Relaxed structures: Cu3VSSe3

In Cu3VSSe3, a fraction x of the Se atoms was replaced by Te. Every composition used one cell of 8 atoms with 3 of these sites, and the atoms and the lattice relaxed.

Cu3VSSe3 (R3m), relaxed in SCAN (GPAW):
{"group": "R3m", "cell": {"a": 7.727, "c": 9.709}, "sites": [["Cu", "9b", 0.0054, 0.5027, 0.667], ["S", "3a", 0, 0, 0.9415], ["Se", "9b", 0.0022, 0.5011, 0.9147], ["V", "3a", 0, 0, 0.1694]]}

Cu3VSSe3 (R3m), relaxed in LDA (CP2K):
{"group": "R3m", "cell": {"a": 7.582, "c": 9.569}, "sites": [["Cu", "9b", 0.0057, 0.5029, 0.6672], ["S", "3a", 0, 0, 0.9395], ["Se", "9b", 0.1684, 0.3368, 0.2486], ["V", "3a", 0, 0, 0.1692]]}

Cu3VSTe3 (R3m), relaxed in HSE06 (our DFT code):
{"group": "R3m", "cell": {"a": 8.112, "c": 10.527}, "sites": [["Cu", "9b", 0.0117, 0.5059, 0.6656], ["S", "3a", 0, 0, 0.9589], ["Te", "9b", 0.1702, 0.3403, 0.2449], ["V", "3a", 0, 0, 0.1655]]}

Cu3VSTe3 (R3m), relaxed in PBEsol (our DFT code):
{"group": "R3m", "cell": {"a": 7.921, "c": 10.159}, "sites": [["Cu", "9b", 0.013, 0.5065, 0.6648], ["S", "3a", 0, 0, 0.9495], ["Te", "9b", 0.1759, 0.3517, 0.2486], ["V", "3a", 0, 0, 0.1664]]}

Cu3VSTe3 (R3m), relaxed in r2SCAN (our DFT code):
{"group": "R3m", "cell": {"a": 8.055, "c": 10.308}, "sites": [["Cu", "9b", 0.0135, 0.5068, 0.6649], ["S", "3a", 0, 0, 0.952], ["Te", "9b", 0.1727, 0.3453, 0.2479], ["V", "3a", 0, 0, 0.1659]]}

Cu3VSTe3 (R3m), relaxed in SCAN (GPAW):
{"group": "R3m", "cell": {"a": 8.001, "c": 10.165}, "sites": [["Cu", "9b", 0.011, 0.5055, 0.6648], ["S", "3a", 0, 0, 0.9488], ["Te", "9b", 0.1731, 0.3462, 0.2489], ["V", "3a", 0, 0, 0.1662]]}

Cu3VSTe3 (R3m), relaxed in LDA (CP2K):
{"group": "R3m", "cell": {"a": 7.893, "c": 10.113}, "sites": [["Cu", "9b", 0.0145, 0.5072, 0.6647], ["S", "3a", 0, 0, 0.9491], ["Te", "9b", 0.1759, 0.3518, 0.2489], ["V", "3a", 0, 0, 0.1661]]}
